Relaxed structures from a DFT study of Zn on Be's site in BeO (P63mc)

They can include metastable forms and reference structures, such as a clean host or a free molecule. Learned potentials proposed many of the starting structures, and made any amorphous part.

A periodic cell (Be51O52Zn), relaxed in r2SCAN:
104
Lattice="6.7271 6.991 0 -2.6908 9.3213 0 4.0363 2.3303 8.741" pbc="T T T"
Be 2.713 10.878 -0.001
Be 4.024 13.223 0
O -0.001 6.214 1.646
O -1.347 8.549 1.647
O 1.343 8.544 1.646
O 4.038 8.545 1.647
O 5.387 10.877 1.648
O 1.343 3.882 1.651
O 4.032 3.878 1.65
O 2.692 6.216 1.65
O 5.375 6.218 1.651
O -0.003 10.869 1.651
O 2.696 10.875 1.651
O 4.031 13.211 1.651
O 6.726 8.545 1.876
Be 2.688 3.103 2.188
Be 1.345 5.44 2.18
Be 4.032 5.432 2.187
Be 0 7.766 2.181
Be 2.689 7.771 2.181
Be 5.36 7.759 2.241
Be -1.329 10.086 2.241
Be 1.349 10.095 2.18
Be 4.042 10.098 2.183
Be 6.726 10.12 2.242
Be 2.688 12.429 2.186
Be 5.38 12.433 2.182
Be 4.034 14.764 2.181
O 2.688 3.105 3.842
O 1.346 5.442 3.825
O 4.033 5.431 3.839
O 0 7.764 3.83
O 2.687 7.772 3.828
O 1.349 10.095 3.825
O 4.042 10.094 3.832
O 2.688 12.428 3.837
O 5.382 12.431 3.828
O 4.037 14.763 3.827
O 5.362 7.759 3.872
O 8.088 7.753 3.871
O 6.723 10.12 3.873
Be 1.342 3.896 4.373
Be 4.034 3.88 4.38
Be 2.685 6.221 4.357
Be 5.383 6.21 4.372
Be 1.341 8.544 4.365
Be 4.027 8.543 4.381
Be 6.727 8.546 4.373
Be 0.007 10.866 4.372
Be 2.693 10.866 4.356
Be 5.374 10.884 4.381
Be 4.041 13.21 4.355
Be 6.728 13.205 4.365
Be 5.384 15.525 4.381
O 2.68 6.23 5.996
O 5.398 6.219 6.006
O 1.337 8.548 6.015
O 4.033 8.542 6.025
O 9.416 8.531 6.005
O 6.731 8.55 6.023
O 2.689 10.856 5.995
O 5.371 10.88 6.024
O 8.06 10.889 6.006
O 4.052 13.21 5.994
O 6.732 13.207 6.015
O 5.38 15.525 6.024
O 4.035 3.884 6.051
Be 2.649 3.085 6.523
Be 4.036 5.484 6.521
Be 1.341 10.099 6.548
Be 2.732 12.403 6.515
Be 8.077 12.435 6.547
Be 2.681 7.779 6.552
Be 5.388 7.773 6.552
Be 8.068 7.756 6.552
Be 4.034 10.091 6.554
Be 6.718 10.104 6.551
Be 5.391 12.432 6.553
Be 4.036 14.752 6.551
Be 6.726 14.757 6.554
O 4.035 5.661 8.13
O 9.222 9.986 8.132
O 2.886 12.314 8.127
O 6.718 5.418 8.205
O 8.047 7.726 8.204
O 2.666 7.808 8.202
O 5.399 7.794 8.204
O 4.049 10.068 8.202
O 6.692 10.102 8.202
O 5.43 12.429 8.205
O 8.09 12.431 8.202
O 6.728 14.759 8.206
O 8.064 17.103 8.203
Zn 4.037 3.883 8.737
Be 5.4 6.26 8.733
Be 4.04 8.54 8.735
Be 9.373 8.504 8.735
Be 6.727 8.553 8.736
Be 2.722 10.835 8.733
Be 5.372 10.872 8.734
Be 8.019 10.869 8.732
Be 4.091 13.186 8.735
Be 9.406 13.262 8.734
Be 5.37 15.515 8.739

A periodic cell (Be51O52Zn, charge +2), relaxed in r2SCAN:
104
Lattice="6.7271 6.991 0 -2.6908 9.3213 0 4.0363 2.3303 8.741" pbc="T T T"
Be 1.385 3.914 0.006
Be 2.701 6.213 0.002
Be 5.356 6.162 0.006
Be -1.311 8.491 0.001
Be 3.978 8.535 0
Be 0.076 10.852 0.001
Be 5.364 10.928 0
Be 1.351 13.177 0.003
Be 4.028 13.215 -0.001
O 1.342 3.879 1.643
O 4.034 3.877 1.644
O 0 6.213 1.637
O 2.693 6.214 1.641
O 5.376 6.218 1.645
O -1.345 8.549 1.64
O 1.343 8.545 1.638
O 4.038 8.543 1.64
O -0.001 10.868 1.642
O 2.7 10.876 1.642
O 5.388 10.876 1.639
O 4.033 13.211 1.641
O 6.726 8.54 1.85
Be 2.687 3.107 2.187
Be 1.341 5.446 2.18
Be 4.028 5.434 2.187
Be -0.002 7.77 2.185
Be 2.681 7.772 2.182
Be 5.35 7.759 2.239
Be -1.326 10.088 2.238
Be 1.35 10.1 2.181
Be 4.036 10.101 2.183
Be 6.72 10.131 2.236
Be 2.689 12.432 2.186
Be 5.376 12.439 2.183
Be 4.032 14.766 2.183
O 2.691 3.105 3.834
O 1.345 5.439 3.817
O 4.035 5.431 3.833
O 0.001 7.766 3.825
O 2.689 7.771 3.821
O 1.348 10.096 3.82
O 4.042 10.095 3.824
O 2.69 12.428 3.832
O 5.384 12.428 3.821
O 4.04 14.762 3.821
O 5.365 7.759 3.861
O 8.087 7.756 3.861
O 6.724 10.114 3.858
Be 1.349 3.891 4.364
Be 4.042 3.875 4.37
Be 2.688 6.214 4.351
Be 5.392 6.203 4.364
Be 1.348 8.539 4.363
Be 4.032 8.542 4.376
Be 6.732 8.54 4.372
Be 0.014 10.863 4.366
Be 2.699 10.863 4.352
Be 5.379 10.879 4.376
Be 4.05 13.206 4.351
Be 6.733 13.202 4.362
Be 5.391 15.522 4.376
O 4.035 3.885 6.046
O 2.678 6.232 5.988
O 5.397 6.221 5.998
O 4.033 8.544 6.016
O 6.728 8.549 6.015
O 9.415 8.532 6.002
O 1.339 8.552 6.008
O 2.69 10.859 5.992
O 5.371 10.88 6.015
O 8.056 10.888 5.997
O 4.055 13.213 5.989
O 6.731 13.21 6.008
O 5.382 15.53 6.017
Be 2.637 3.094 6.504
Be 4.028 5.497 6.497
Be 2.677 7.787 6.545
Be 5.379 7.779 6.543
Be 8.061 7.764 6.546
Be 1.34 10.105 6.546
Be 4.031 10.097 6.547
Be 6.709 10.106 6.544
Be 2.734 12.413 6.503
Be 5.389 12.435 6.547
Be 8.067 12.441 6.54
Be 4.036 14.759 6.544
Be 6.723 14.763 6.552
O 4.036 5.65 8.119
O 9.226 9.995 8.126
O 2.882 12.326 8.119
O 6.724 5.422 8.196
O 8.052 7.737 8.196
O 2.672 7.805 8.193
O 5.391 7.783 8.193
O 4.047 10.072 8.193
O 6.691 10.091 8.193
O 5.432 12.426 8.196
O 8.092 12.425 8.193
O 6.73 14.758 8.2
O 8.067 17.105 8.197
Zn 4.041 3.877 8.72
Be 4.043 8.532 8.74
Be 5.38 10.868 8.738
Be 6.755 13.203 8.74

A periodic cell (Be51O52Zn, charge +2, atomic moments summing to 1.8 μB), relaxed in r2SCAN:
104
Lattice="6.7271 6.991 0 -2.6908 9.3213 0 4.0363 2.3303 8.741" pbc="T T T"
Be 1.385 3.933 0.009
Be 0.001 6.211 0.006
Be 2.693 6.216 0.008
Be 5.343 6.15 0.008
Be -1.313 8.492 0.001
Be 1.34 8.543 0.005
Be 3.97 8.546 0.009
Be 0.072 10.857 0
Be 2.712 10.879 0.003
Be 5.354 10.937 0.007
Be 1.345 13.18 0.006
Be 4.022 13.215 0.004
O 1.342 3.881 1.65
O 0 6.213 1.647
O 5.375 6.218 1.649
O -1.348 8.549 1.642
O 1.343 8.546 1.646
O 4.037 8.543 1.649
O -0.005 10.872 1.645
O 2.696 10.877 1.649
O 5.386 10.876 1.647
O 4.03 13.21 1.647
O 4.031 3.878 1.651
O 2.694 6.214 1.65
O 6.716 8.548 1.848
Be 2.694 3.106 2.192
Be 1.347 5.445 2.187
Be 4.03 5.429 2.193
Be 5.34 7.747 2.246
Be 0.002 7.765 2.187
Be 2.682 7.768 2.189
Be -1.309 10.076 2.229
Be 1.352 10.097 2.183
Be 4.036 10.101 2.189
Be 6.726 10.143 2.242
Be 2.689 12.429 2.189
Be 5.379 12.438 2.187
Be 4.035 14.758 2.186
O 2.689 3.108 3.844
O 1.344 5.442 3.828
O 4.032 5.432 3.843
O -0.001 7.768 3.829
O 2.686 7.772 3.83
O 1.345 10.095 3.824
O 4.039 10.096 3.83
O 2.687 12.43 3.84
O 5.382 12.43 3.826
O 4.035 14.763 3.826
O 5.365 7.762 3.869
O 8.077 7.762 3.858
O 6.723 10.113 3.869
Be 1.349 3.898 4.367
Be 4.039 3.88 4.374
Be 2.685 6.22 4.358
Be 5.386 6.204 4.369
Be 1.344 8.542 4.366
Be 4.026 8.546 4.38
Be 6.724 8.545 4.382
Be 0.013 10.869 4.363
Be 2.692 10.866 4.356
Be 5.372 10.884 4.379
Be 4.046 13.208 4.355
Be 6.727 13.206 4.366
Be 5.385 15.52 4.372
O 2.681 6.227 6.005
O 5.396 6.221 6.007
O 1.338 8.548 6.016
O 4.034 8.543 6.023
O 6.73 8.548 6.023
O 9.411 8.531 6.005
O 2.688 10.858 5.998
O 5.375 10.879 6.022
O 8.059 10.884 6.011
O 4.053 13.213 5.995
O 6.732 13.208 6.014
O 5.38 15.531 6.018
O 4.035 3.883 6.065
Be 2.648 3.082 6.506
Be 4.039 5.491 6.503
Be 2.683 7.783 6.545
Be 5.384 7.778 6.546
Be 1.344 10.096 6.543
Be 4.038 10.093 6.547
Be 6.712 10.1 6.55
Be 2.744 12.402 6.503
Be 5.393 12.431 6.548
Be 8.071 12.437 6.545
Be 4.041 14.755 6.545
Be 8.063 7.756 6.551
Be 6.727 14.758 6.551
O 4.036 5.65 8.143
O 9.228 9.992 8.147
O 2.87 12.328 8.129
O 6.716 5.423 8.203
O 8.044 7.733 8.203
O 2.672 7.805 8.197
O 5.388 7.793 8.2
O 4.048 10.076 8.196
O 6.694 10.094 8.2
O 5.426 12.426 8.2
O 8.089 12.426 8.203
O 6.726 14.758 8.203
O 8.064 17.105 8.201
Zn 4.038 3.878 8.71

A periodic cell (Be51O52Zn, charge -2), relaxed in r2SCAN:
104
Lattice="6.7271 6.991 0 -2.6908 9.3213 0 4.0363 2.3303 8.741" pbc="T T T"
Be 2.721 10.876 0.005
Zn 0.138 1.472 0.07
O 4.032 3.878 1.644
O -1.324 8.5 1.646
O 1.341 8.54 1.644
O 4.023 8.54 1.648
O 0.053 10.878 1.65
O 5.384 10.892 1.647
O 4.027 13.218 1.643
O 1.342 3.887 1.667
O 0.008 6.201 1.654
O 2.696 6.216 1.653
O 5.365 6.223 1.66
O 2.716 10.877 1.657
Be -1.479 10.176 1.847
Be 2.681 3.083 2.181
Be 1.351 5.438 2.18
Be 4.035 5.427 2.178
Be -0.007 7.771 2.184
Be 2.678 7.774 2.174
Be 1.342 10.093 2.174
Be 4.059 10.089 2.179
Be 2.689 12.431 2.171
Be 5.38 12.441 2.171
Be 4.044 14.791 2.169
Be 5.321 7.756 2.298
Be 6.712 10.16 2.299
O 6.615 8.612 2.405
O 2.683 3.105 3.837
O 4.016 5.407 3.831
O 1.359 5.465 3.827
O 0 7.754 3.837
O 2.663 7.778 3.828
O 1.355 10.086 3.809
O 4.058 10.09 3.824
O 2.69 12.426 3.817
O 5.373 12.453 3.812
O 4.025 14.778 3.81
O 8.136 7.727 3.941
O 5.233 7.683 3.951
O 6.728 10.262 3.951
Be 6.73 8.539 4.087
Be 2.693 10.844 4.32
Be 4.05 13.238 4.319
Be 1.353 3.923 4.398
Be 4.023 3.868 4.367
Be 2.687 6.229 4.355
Be 5.361 6.188 4.395
Be 1.326 8.545 4.359
Be 4.002 8.538 4.413
Be -0.013 10.848 4.361
Be 5.372 10.913 4.409
Be 6.728 13.209 4.363
Be 5.385 15.557 4.369
O 2.682 10.812 5.919
O 4.086 13.241 5.918
O 4.05 3.875 6.016
O 2.679 6.231 5.986
O 5.398 6.197 6.016
O 1.333 8.538 6.011
O 4.016 8.542 6.047
O 9.433 8.539 6.007
O 6.717 8.555 6.036
O 5.351 10.894 6.045
O 8.076 10.907 6.018
O 6.736 13.208 6.012
O 5.386 15.52 6.034
Be 2.776 12.378 6.409
Be 2.667 3.091 6.531
Be 4.036 5.465 6.529
Be 5.4 7.771 6.54
Be 8.056 7.777 6.517
Be 1.343 10.102 6.532
Be 6.719 10.088 6.531
Be 4.043 14.749 6.541
Be 2.68 7.773 6.564
Be 4.02 10.1 6.579
Be 5.377 12.439 6.572
Be 8.078 12.437 6.557
Be 6.721 14.759 6.556
O 3.12 12.181 7.861
O 4.011 5.649 8.094
O 9.22 10.01 8.099
O 6.729 5.42 8.188
O 8.059 7.735 8.201
O 2.662 7.8 8.209
O 5.406 7.768 8.211
O 4.07 10.022 8.216
O 6.699 10.097 8.199
O 5.474 12.437 8.214
O 8.093 12.438 8.205
O 6.734 14.762 8.209
O 8.068 17.1 8.181
Be 5.37 6.199 8.733
Be 4.052 8.523 8.737
Be 6.731 8.543 8.722
Be 9.402 8.558 8.728
Be 2.711 10.901 8.711
Be 5.378 10.869 8.724
Be 8.046 10.863 8.72
Be 4.025 13.169 8.713
Be 9.424 13.235 8.728
Be 5.37 15.524 8.725
Be 8.067 15.566 8.732

A periodic cell (Be51O52Zn, charge -1, atomic moments summing to 0.7 μB), relaxed in r2SCAN:
104
Lattice="6.7271 6.991 0 -2.6908 9.3213 0 4.0363 2.3303 8.741" pbc="T T T"
Zn 0.035 1.545 0.042
O 4.029 3.874 1.649
O 0 6.211 1.648
O 1.34 8.544 1.647
O 4.027 13.216 1.65
O 1.343 3.892 1.659
O 2.693 6.218 1.651
O 5.366 6.212 1.657
O -1.339 8.542 1.651
O 4.028 8.543 1.653
O 0.008 10.865 1.658
O 2.702 10.876 1.652
O 5.385 10.887 1.654
O 6.704 8.549 2.096
Be 2.679 3.096 2.182
Be 1.346 5.441 2.177
Be 4.031 5.429 2.183
Be -0.002 7.766 2.179
Be 2.686 7.772 2.178
Be -1.344 10.093 2.242
Be 1.35 10.096 2.177
Be 4.05 10.095 2.18
Be 2.688 12.43 2.181
Be 5.378 12.435 2.178
Be 4.034 14.776 2.176
Be 5.354 7.758 2.26
Be 6.724 10.118 2.257
O 2.684 3.103 3.839
O 1.345 5.448 3.822
O 4.027 5.426 3.835
O 0.002 7.76 3.833
O 2.681 7.774 3.827
O 1.355 10.091 3.821
O 4.046 10.093 3.831
O 2.688 12.428 3.83
O 5.38 12.437 3.825
O 4.035 14.768 3.823
O 5.326 7.743 3.906
O 8.112 7.739 3.896
O 6.72 10.157 3.906
Be 6.723 8.548 4.338
Be 2.696 10.86 4.347
Be 4.042 13.217 4.345
Be 1.341 3.904 4.379
Be 4.029 3.878 4.375
Be 2.681 6.223 4.355
Be 5.377 6.207 4.377
Be 1.341 8.542 4.365
Be 4.019 8.541 4.395
Be 0.011 10.861 4.373
Be 5.373 10.892 4.392
Be 6.727 13.205 4.366
Be 5.388 15.527 4.383
O 4.038 3.882 6.029
O 2.672 6.232 5.982
O 5.407 6.215 5.997
O 1.335 8.546 6.014
O 4.029 8.541 6.036
O 9.424 8.527 5.997
O 6.733 8.551 6.023
O 2.688 10.841 5.97
O 5.365 10.885 6.034
O 8.062 10.897 6.002
O 4.062 13.22 5.969
O 6.729 13.208 6.014
O 5.384 15.523 6.024
Be 2.654 3.086 6.527
Be 4.036 5.485 6.516
Be 1.343 10.101 6.545
Be 2.742 12.397 6.493
Be 8.077 12.434 6.547
Be 4.037 14.75 6.549
Be 2.68 7.774 6.558
Be 5.391 7.768 6.555
Be 8.072 7.762 6.551
Be 4.029 10.093 6.564
Be 6.722 10.104 6.552
Be 5.384 12.436 6.561
Be 6.725 14.758 6.556
O 2.977 12.255 8.036
O 4.019 5.727 8.073
O 9.181 9.971 8.091
O 6.728 5.423 8.197
O 8.05 7.723 8.206
O 2.656 7.815 8.204
O 5.407 7.791 8.207
O 4.052 10.051 8.207
O 6.687 10.103 8.204
O 5.441 12.434 8.209
O 8.083 12.437 8.197
O 6.729 14.758 8.206
O 8.064 17.094 8.195
Be 5.379 6.23 8.728
Be 4.042 8.534 8.732
Be 9.386 8.533 8.728
Be 6.728 8.551 8.731
Be 2.717 10.855 8.723
Be 5.371 10.871 8.73
Be 8.039 10.866 8.726
Be 4.061 13.182 8.728
Be 6.749 13.206 8.739
Be 9.412 13.251 8.729
Be 5.369 15.518 8.733
Be 8.06 15.557 8.738

A periodic cell (Be51O52Zn, charge +1, atomic moments summing to 0.9 μB), relaxed in r2SCAN:
104
Lattice="6.7271 6.991 0 -2.6908 9.3213 0 4.0363 2.3303 8.741" pbc="T T T"
Be 1.38 3.918 0.007
Be 0.003 6.206 0.001
Be 2.696 6.217 0.004
Be 5.351 6.167 0.009
Be -1.311 8.497 0.002
Be 1.34 8.541 0
Be 3.977 8.541 0.003
Be 0.072 10.855 0.003
Be 2.714 10.877 0.002
Be 5.361 10.931 0.002
Be 1.346 13.181 0.006
Be 4.024 13.22 0.002
O 1.342 3.877 1.649
O -0.002 6.213 1.644
O 2.692 6.213 1.648
O -1.345 8.55 1.646
O 1.342 8.545 1.645
O 4.037 8.543 1.647
O -0.001 10.87 1.649
O 2.699 10.877 1.649
O 5.386 10.876 1.645
O 4.032 13.212 1.648
O 4.033 3.878 1.651
O 5.376 6.218 1.652
O 6.725 8.539 1.863
Be 2.689 3.104 2.192
Be 1.342 5.442 2.182
Be 4.03 5.431 2.19
Be 0 7.767 2.187
Be 2.683 7.77 2.185
Be 5.351 7.758 2.246
Be -1.324 10.085 2.244
Be 1.352 10.097 2.183
Be 4.038 10.099 2.187
Be 6.721 10.128 2.242
Be 2.69 12.43 2.189
Be 5.378 12.436 2.185
Be 4.035 14.765 2.186
O 2.689 3.106 3.841
O 1.343 5.44 3.821
O 4.033 5.432 3.839
O 0 7.766 3.831
O 2.687 7.772 3.827
O 1.348 10.096 3.825
O 4.041 10.095 3.83
O 2.69 12.429 3.838
O 5.383 12.429 3.827
O 4.039 14.763 3.827
O 5.362 7.759 3.87
O 8.086 7.756 3.871
O 6.723 10.115 3.867
Be 1.343 3.895 4.368
Be 4.037 3.88 4.372
Be 2.683 6.22 4.353
Be 5.387 6.207 4.368
Be 1.343 8.544 4.365
Be 4.027 8.545 4.379
Be 6.727 8.543 4.376
Be 0.01 10.867 4.37
Be 2.694 10.866 4.355
Be 5.374 10.882 4.379
Be 4.045 13.21 4.354
Be 6.728 13.205 4.364
Be 5.387 15.526 4.38
O 2.676 6.231 5.993
O 5.396 6.22 6.004
O 4.031 8.543 6.022
O 6.728 8.549 6.023
O 9.415 8.534 6.008
O 1.338 8.552 6.014
O 2.689 10.86 5.997
O 5.37 10.88 6.022
O 8.055 10.889 6.003
O 4.053 13.213 5.995
O 6.73 13.211 6.013
O 5.381 15.53 6.025
O 4.034 3.886 6.051
Be 2.642 3.094 6.509
Be 4.029 5.492 6.501
Be 2.678 7.783 6.547
Be 5.382 7.776 6.545
Be 8.064 7.761 6.55
Be 1.342 10.103 6.548
Be 6.711 10.104 6.548
Be 2.734 12.41 6.507
Be 5.392 12.433 6.55
Be 8.069 12.438 6.542
Be 4.037 14.756 6.547
Be 4.033 10.094 6.551
Be 6.726 14.761 6.553
O 4.033 5.651 8.124
O 9.225 9.998 8.132
O 2.884 12.325 8.125
O 6.722 5.422 8.203
O 8.051 7.736 8.203
O 2.669 7.806 8.2
O 5.391 7.784 8.199
O 4.048 10.071 8.2
O 6.691 10.092 8.2
O 5.432 12.427 8.202
O 8.09 12.427 8.198
O 6.729 14.759 8.206
O 8.066 17.108 8.203
Zn 4.043 3.878 8.733

A periodic cell (Be111O112Zn), relaxed in r2SCAN:
224
Lattice="-1.3454 11.6517 -4.3705 -9.4179 6.991 4.3705 9.4179 -2.3303 8.741" pbc="T T T"
O -1.345 8.549 -2.722
O -2.695 10.876 -2.718
O 0.004 10.876 -2.718
O -4.036 13.201 -2.718
Be -1.345 10.102 -2.186
Be -2.71 12.417 -2.125
O 0 3.336 -0.61
O -1.366 5.485 -0.537
O -2.695 7.782 -0.536
O 0.001 7.782 -0.535
O -4.038 10.099 -0.534
O -1.346 10.105 -0.531
O 1.348 10.099 -0.534
O -5.382 12.426 -0.533
O -2.709 12.417 -0.491
O -6.716 14.748 -0.535
Zn 0 1.555 -0.008
Be -1.361 3.945 -0.007
Be -2.701 6.236 0
Be 0.001 6.234 -0.004
Be -4.038 8.549 -0.001
Be 1.349 8.55 0
Be -1.346 8.552 -0.001
Be -5.381 10.875 0
Be -2.694 10.868 0.017
Be 0.004 10.868 0.016
Be -6.724 13.201 -0.002
Be -4.043 13.205 0.016
Be -1.345 13.204 0.012
Be -8.059 15.515 0
Be -9.373 17.822 -0.007
O -4.032 3.881 1.65
O -4.028 8.547 1.649
O -6.706 8.551 1.629
O -8.057 10.89 1.629
O 2.683 10.877 1.649
O -9.418 13.209 1.65
O -6.721 13.211 1.648
O -5.38 15.537 1.649
O -1.341 3.887 1.653
O 1.342 3.886 1.653
O -5.378 6.212 1.651
O -2.691 6.218 1.653
O 0.001 6.217 1.65
O 2.693 6.217 1.654
O -1.343 8.545 1.651
O 1.346 8.545 1.651
O 4.035 8.545 1.651
O -5.377 10.877 1.652
O -2.69 10.871 1.662
O -0.002 10.87 1.662
O -4.039 13.207 1.661
O -1.345 13.204 1.66
O -8.069 15.533 1.652
O 0 1.553 1.876
Be 1.365 0.765 2.245
Be -2.686 3.105 2.186
Be 0.001 3.129 2.246
Be 2.688 3.104 2.186
Be -4.031 5.435 2.185
Be -1.345 5.443 2.187
Be 1.347 5.442 2.187
Be 4.033 5.431 2.186
Be -5.365 7.767 2.181
Be -2.685 7.77 2.187
Be 0.001 7.77 2.185
Be 2.689 7.768 2.187
Be -6.724 10.1 2.177
Be -4.035 10.098 2.189
Be -1.346 10.096 2.193
Be 1.342 10.097 2.189
Be 4.022 10.099 2.182
Be -8.065 12.443 2.181
Be -5.381 12.43 2.189
Be -2.691 12.428 2.19
Be 0 12.428 2.19
Be -9.417 14.764 2.184
Be -6.722 14.762 2.186
Be -4.038 14.76 2.19
Be -8.068 17.087 2.186
O 4.04 0.777 3.837
O -2.684 3.103 3.84
O 2.686 3.101 3.84
O 5.38 3.106 3.836
O -6.697 5.395 3.834
O -4.024 5.431 3.835
O -1.342 5.439 3.838
O 1.345 5.438 3.839
O 4.028 5.424 3.837
O -7.875 7.654 3.761
O 5.353 7.726 3.833
O -5.331 7.763 3.834
O -2.675 7.768 3.837
O 0.001 7.766 3.837
O 2.681 7.762 3.837
O 6.53 9.984 3.761
O -6.731 10.096 3.833
O -4.035 10.098 3.839
O -1.348 10.097 3.842
O 1.332 10.096 3.839
O 3.987 10.094 3.834
O -5.38 12.429 3.839
O -2.69 12.428 3.839
O 0 12.428 3.84
O -8.05 12.476 3.834
O -6.719 14.772 3.836
O -4.039 14.758 3.837
O 1.364 0.766 3.879
O 0.001 3.127 3.881
Be 4.036 -0.775 4.37
Be 2.699 1.552 4.387
Be 5.383 1.554 4.369
Be -4.029 3.88 4.369
Be -1.348 3.891 4.388
Be 1.35 3.89 4.388
Be 4.032 3.877 4.37
Be -5.365 6.205 4.366
Be -2.684 6.214 4.371
Be 0.001 6.214 4.373
Be 2.688 6.211 4.371
Be 5.37 6.194 4.37
Be -6.667 8.528 4.364
Be -4.013 8.544 4.371
Be -1.338 8.544 4.373
Be 1.341 8.543 4.371
Be 4.022 8.536 4.366
Be 6.684 8.501 4.363
Be -8.057 10.935 4.364
Be -5.381 10.875 4.37
Be -2.691 10.876 4.372
Be -0.006 10.875 4.372
Be 2.669 10.874 4.372
Be 5.323 10.859 4.364
Be -6.715 13.226 4.373
Be -4.035 13.203 4.37
Be -1.345 13.204 4.37
Be -5.379 15.542 4.37
Be -2.691 15.528 4.362
O 6.708 -0.769 6
O 2.694 1.555 6.032
O 5.379 1.556 6.021
O -1.349 3.888 6.033
O 1.35 3.887 6.034
O 4.036 3.882 6.021
O 6.722 3.891 6.017
O -5.378 6.213 6.019
O -2.688 6.215 6.022
O 0.001 6.214 6.025
O 2.69 6.213 6.022
O 5.379 6.212 6.021
O -6.726 8.539 6.023
O -4.032 8.546 6.022
O -1.342 8.544 6.023
O 1.344 8.544 6.022
O 4.035 8.544 6.018
O -5.385 10.87 6.02
O -2.692 10.873 6.022
O -0.001 10.874 6.022
O 2.688 10.873 6.023
O -4.04 13.196 6.019
O -1.345 13.2 6.021
O 1.35 13.196 6.019
O -2.695 15.515 6.001
Be 6.725 0.78 6.547
Be -1.345 14.754 6.547
Be 4.037 0.777 6.559
Be 0.001 3.107 6.557
Be 2.695 3.107 6.561
Be 5.381 3.109 6.555
Be 8.065 3.122 6.551
Be -4.034 5.437 6.553
Be -1.343 5.441 6.561
Be 1.346 5.439 6.562
Be 4.036 5.435 6.554
Be 6.725 5.443 6.554
Be -5.376 7.766 6.557
Be -2.689 7.769 6.553
Be 0.001 7.767 6.558
Be 2.691 7.767 6.551
Be 5.378 7.765 6.556
Be -4.037 10.097 6.556
Be -1.346 10.099 6.554
Be 1.343 10.098 6.555
Be 4.032 10.095 6.557
Be -2.692 12.425 6.555
Be 0.001 12.426 6.555
Be 2.695 12.424 6.556
Be -4.044 14.745 6.552
O 4.036 0.777 8.209
O 6.732 0.775 8.203
O 0.001 3.104 8.202
O 2.695 3.106 8.207
O 5.381 3.11 8.207
O -4.037 5.44 8.201
O -1.343 5.44 8.213
O 1.345 5.439 8.214
O 4.039 5.435 8.203
O -2.692 7.771 8.199
O 0.001 7.767 8.211
O 2.695 7.769 8.198
O -1.346 10.101 8.202
O 1.345 10.1 8.203
O -2.692 12.426 8.206
O 0.001 12.426 8.206
O -1.345 14.762 8.203
Be 2.692 1.552 8.741
Be 5.382 1.555 8.739
Be 1.347 3.876 8.732
Be 4.037 3.884 8.741
Be -2.697 6.22 8.731
Be 2.699 6.218 8.731
Be -1.351 8.55 8.73
Be 1.353 8.549 8.73
Be -2.692 10.875 8.738
Be -0.001 10.875 8.739
Be -1.345 13.203 8.738
Be 0.001 6.215 8.753
O 1.351 3.863 10.372
O 0.001 6.215 10.426
O -1.36 8.56 10.37
Be 2.7 3.093 10.922
Be -1.391 5.411 10.891
Be 1.392 5.411 10.891
Be 0.001 7.822 10.891
